Relaxed structures: ZrMoSe2Te2

One point defect at a time was put into ZrMoSe2Te2: Se vacancy (site 2 of 2); Mo vacancy; Se-on-Te antisite (3-fold site). The perfect cell has 24 atoms. Its lattice was held, and the atoms relaxed.

ZrMoSe2Te2 (Pm), relaxed in r2SCAN+rVV10 (VASP):
{"group": "Pm", "cell": {"a": 6.452, "b": 3.257, "c": 7.537, "beta": 108.48}, "sites": [["Mo", "1b", 0.1733, 0.5, 0.9998], ["Se", "1a", 0.237, 0, 0.7662], ["Se", "1a", 0.4091, 0, 0.2353], ["Te", "1b", 0.7488, 0.5, 0.7178], ["Te", "1b", 0.9597, 0.5, 0.2817], ["Zr", "1a", 0.6394, 0, 0.0012]]}

ZrMoSe2Te2 (Pm), relaxed in rev-vdW-DF2 (VASP):
{"group": "Pm", "cell": {"a": 6.393, "b": 3.255, "c": 7.474, "beta": 108.4}, "sites": [["Mo", "1b", 0.1714, 0.5, 0.9997], ["Se", "1a", 0.2365, 0, 0.7621], ["Se", "1a", 0.4105, 0, 0.2395], ["Te", "1b", 0.7464, 0.5, 0.7125], ["Te", "1b", 0.9606, 0.5, 0.2868], ["Zr", "1a", 0.642, 0, 0.0013]]}

ZrMoSe2Te2 (Pm), relaxed in LDA (CP2K):
{"group": "Pm", "cell": {"a": 6.328, "b": 3.222, "c": 7.372, "beta": 108.48}, "sites": [["Mo", "1b", 0.1721, 0.5, 0.9998], ["Se", "1a", 0.2369, 0, 0.7622], ["Se", "1a", 0.4116, 0, 0.2395], ["Te", "1b", 0.7457, 0.5, 0.7129], ["Te", "1b", 0.9597, 0.5, 0.2865], ["Zr", "1a", 0.6414, 0, 0.0012]]}

A neutral Se vacancy (site 2 of 2) in ZrMoSe2Te2 (Pm), 24-atom cell, relaxed in r2SCAN+rVV10 (VASP):
23
Lattice="4.1771 0 7.0824 -6.4513 6.515 0.1034 -6.4513 -6.515 0.1034" pbc="T T T"
Mo -5.37 -1.55 0.184
Zr -8.684 0 0.189
Mo -5.37 1.55 0.184
Se -4.366 -3.246 1.763
Se -10.746 0 1.84
Se -4.366 3.246 1.763
Te -0.89 -1.477 1.894
Se -4.405 0 1.926
Te -0.89 1.477 1.894
Te -7.396 -1.723 2.134
Te -7.396 1.723 2.134
Te -3.22 -4.968 5.21
Te -3.188 -1.617 5.235
Te -3.188 1.617 5.235
Te -3.22 4.968 5.21
Se -0.224 -3.049 5.47
Se -6.533 0 5.54
Se -0.224 3.049 5.47
Mo -1.026 -4.91 7.121
Zr 1.443 0 7.053
Mo -1.026 4.91 7.121
Zr -4.642 -3.318 7.207
Zr -4.642 3.318 7.207

A neutral Se vacancy (site 2 of 2) in ZrMoSe2Te2 (Pm), 24-atom cell, relaxed in rev-vdW-DF2 (VASP):
23
Lattice="4.143 0 7.029 -6.3922 6.5097 0.0988 -6.3922 -6.5097 0.0988" pbc="T T T"
Mo -5.332 -1.562 0.18
Zr -8.622 0 0.178
Mo -5.332 1.562 0.18
Se -4.315 -3.248 1.776
Se -4.315 3.248 1.776
Te -0.891 -1.493 1.913
Se -10.662 0 1.852
Se -4.361 0 1.923
Te -0.891 1.493 1.913
Te -7.328 -1.704 2.159
Te -7.328 1.704 2.159
Te -3.197 -4.943 5.124
Te -3.153 -1.605 5.147
Te -3.153 1.605 5.147
Te -3.197 4.943 5.124
Se -0.208 -3.055 5.402
Se -0.208 3.055 5.402
Se -6.484 0 5.46
Zr 1.477 0 6.992
Mo -1.036 -4.89 7.063
Zr -4.561 -3.295 7.149
Zr -4.561 3.295 7.149
Mo -1.036 4.89 7.063

A neutral Se vacancy (site 2 of 2) in ZrMoSe2Te2 (Pm), 24-atom cell, relaxed in LDA (CP2K):
23
Lattice="4.099 0 6.9284 -6.3268 6.4439 0.0988 -6.3268 -6.4439 0.0988" pbc="T T T"
Mo -5.269 -1.546 0.181
Zr -8.537 0 0.167
Mo -5.269 1.546 0.181
Se -4.266 -3.219 1.748
Se -4.266 3.219 1.748
Se -10.547 0 1.82
Te -0.884 -1.485 1.891
Se -4.307 0 1.902
Te -0.884 1.485 1.891
Te -7.259 -1.683 2.128
Te -7.259 1.683 2.128
Te -3.175 -4.897 5.048
Te -3.175 4.897 5.048
Te -3.12 -1.598 5.08
Te -3.12 1.598 5.08
Se -0.208 -3.034 5.331
Se -0.208 3.034 5.331
Se -6.42 0 5.384
Zr 1.464 0 6.902
Mo -1.035 -4.837 6.96
Zr -4.514 -3.272 7.047
Zr -4.514 3.272 7.047
Mo -1.035 4.837 6.96

A neutral Mo vacancy in ZrMoSe2Te2 (Pm), 24-atom cell, relaxed in r2SCAN+rVV10 (VASP):
23
Lattice="4.1771 0 7.0824 -6.4513 6.515 0.1034 -6.4513 -6.515 0.1034" pbc="T T T"
Mo -5.302 -1.702 0.085
Zr -8.682 -0.127 0.141
Zr -2.441 0.133 0.061
Mo -5.375 1.629 0.098
Zr -8.682 3.385 0.141
Mo -5.302 4.96 0.085
Zr -8.892 -3.39 0.164
Se -4.18 -3.29 1.739
Se -10.631 0.032 1.842
Se -4.42 -0.043 1.774
Se -4.42 3.3 1.774
Te -0.844 -1.404 1.998
Te -7.398 1.629 2.049
Te -7.295 -1.854 2.102
Te -0.917 1.629 2.093
Te -3.526 -4.886 4.958
Te -3.205 -1.881 5.213
Te -3.205 5.139 5.213
Te -3.29 1.629 5.275
Se -0.132 -3.346 5.521
Se -0.299 -0.041 5.495
Se -0.299 3.299 5.495
Se -6.584 0.089 5.624

A neutral Mo vacancy in ZrMoSe2Te2 (Pm), 24-atom cell, relaxed in rev-vdW-DF2 (VASP):
23
Lattice="4.143 0 7.029 -6.3922 6.5097 0.0988 -6.3922 -6.5097 0.0988" pbc="T T T"
Mo -5.269 -1.682 0.086
Zr -8.609 -0.104 0.134
Zr -2.386 0.11 0.06
Mo -5.328 1.627 0.089
Zr -8.609 3.359 0.134
Mo -5.269 4.937 0.086
Zr -8.778 -3.365 0.159
Se -4.145 -3.266 1.77
Se -4.358 -0.027 1.789
Se -4.358 3.282 1.789
Se -10.537 0.011 1.868
Te -0.848 -1.454 2.025
Te -0.826 1.627 2.042
Te -7.24 -1.801 2.123
Te -7.324 1.627 2.084
Te -3.534 -4.882 4.865
Te -3.183 -1.83 5.131
Te -3.183 5.085 5.131
Te -3.254 1.627 5.169
Se -0.273 -0.03 5.42
Se -0.273 3.285 5.42
Se -0.173 -3.354 5.473
Se -6.565 0.099 5.572

A neutral Mo vacancy in ZrMoSe2Te2 (Pm), 24-atom cell, relaxed in LDA (CP2K):
23
Lattice="4.099 0 6.9284 -6.3268 6.4439 0.0988 -6.3268 -6.4439 0.0988" pbc="T T T"
Mo -5.216 -1.674 0.087
Zr -2.37 0.113 0.062
Mo -5.268 1.611 0.088
Mo -5.216 4.896 0.087
Zr -8.697 -3.335 0.161
Se -4.101 -3.271 1.716
Se -10.428 0.049 1.815
Se -4.313 -0.032 1.767
Se -4.313 3.254 1.767
Te -0.84 -1.438 2
Te -0.832 1.611 2.022
Te -7.167 -1.784 2.098
Te -7.251 1.611 2.052
Te -3.526 -4.833 4.783
Te -3.149 -1.817 5.057
Te -3.221 1.611 5.091
Te -3.149 5.039 5.057
Se -0.271 -0.036 5.342
Se -0.271 3.258 5.342
Se -0.178 -3.366 5.429
Se -6.505 0.144 5.528
Zr -4.394 -0.112 7.057
Zr -4.394 3.334 7.057

A neutral Se-on-Te antisite (3-fold site) in ZrMoSe2Te2 (Pm), 24-atom cell, relaxed in r2SCAN+rVV10 (VASP):
24
Lattice="4.1771 0 7.0824 -6.4513 6.515 0.1034 -6.4513 -6.515 0.1034" pbc="T T T"
Mo -5.427 -4.886 0.116
Se -4.258 0.021 1.695
Se -4.258 3.236 1.695
Se -4.419 -3.24 1.758
Se -10.87 -0.018 1.862
Te -0.895 -1.816 2.021
Te -0.981 1.629 1.967
Te -7.346 -1.442 2.124
Te -7.314 1.629 2.141
Te -3.218 1.629 5.125
Te -3.244 -1.418 5.159
Te -3.244 4.675 5.159
Se -0.323 -3.264 5.488
Se -0.123 0.014 5.476
Se -0.123 3.243 5.476
Se -3.312 -4.886 5.571
Se -6.775 0.006 5.591
Zr 1.996 -0.157 7.095
Mo -1.123 1.629 7.136
Zr -4.455 -3.1 7.199
Mo -1.156 -1.577 7.154
Zr -4.699 0.114 7.22
Zr -4.699 3.144 7.22
Mo -1.156 4.834 7.154

A neutral Se-on-Te antisite (3-fold site) in ZrMoSe2Te2 (Pm), 24-atom cell, relaxed in rev-vdW-DF2 (VASP):
24
Lattice="4.143 0 7.029 -6.3922 6.5097 0.0988 -6.3922 -6.5097 0.0988" pbc="T T T"
Mo -5.368 -4.882 0.105
Zr -8.749 0.076 0.138
Zr -8.749 3.179 0.138
Se -4.245 0.01 1.717
Se -4.245 3.244 1.717
Se -4.349 -3.251 1.776
Se -10.741 -0.004 1.875
Te -0.895 -1.737 2.041
Te -0.956 1.627 2.017
Te -7.287 -1.518 2.14
Te -7.261 1.627 2.153
Te -3.223 -1.477 5.08
Te -3.198 1.627 5.058
Te -3.223 4.732 5.08
Se -3.261 -4.882 5.431
Se -0.278 -3.27 5.412
Se -0.144 0.004 5.401
Se -0.144 3.251 5.401
Se -6.671 0.015 5.511
Zr 1.955 -0.099 7.034
Zr -4.437 -3.156 7.132
Mo -1.15 -1.607 7.1
Mo -1.132 1.627 7.084
Mo -1.15 4.862 7.1

A neutral Se-on-Te antisite (3-fold site) in ZrMoSe2Te2 (Pm), 24-atom cell, relaxed in LDA (CP2K):
24
Lattice="4.099 0 6.9284 -6.3268 6.4439 0.0988 -6.3268 -6.4439 0.0988" pbc="T T T"
Mo -5.317 -4.833 0.106
Se -4.195 0.01 1.696
Se -4.195 3.212 1.696
Se -4.302 -3.218 1.75
Se -10.629 -0.004 1.849
Te -0.888 -1.728 2.008
Te -0.953 1.611 1.99
Te -7.214 -1.494 2.107
Te -7.188 1.611 2.115
Te -3.193 -1.472 5.01
Te -3.163 1.611 4.99
Te -3.193 4.694 5.01
Se -0.282 -3.24 5.331
Se -0.135 0.003 5.323
Se -0.135 3.219 5.323
Se -3.231 -4.833 5.378
Se -6.609 0.018 5.43
Zr 1.93 -0.105 6.941
Zr -4.397 -3.117 7.04
Mo -1.133 -1.586 6.998
Mo -1.111 1.611 6.982
Mo -1.133 4.808 6.998
Zr -4.574 0.078 7.06
Zr -4.574 3.144 7.06
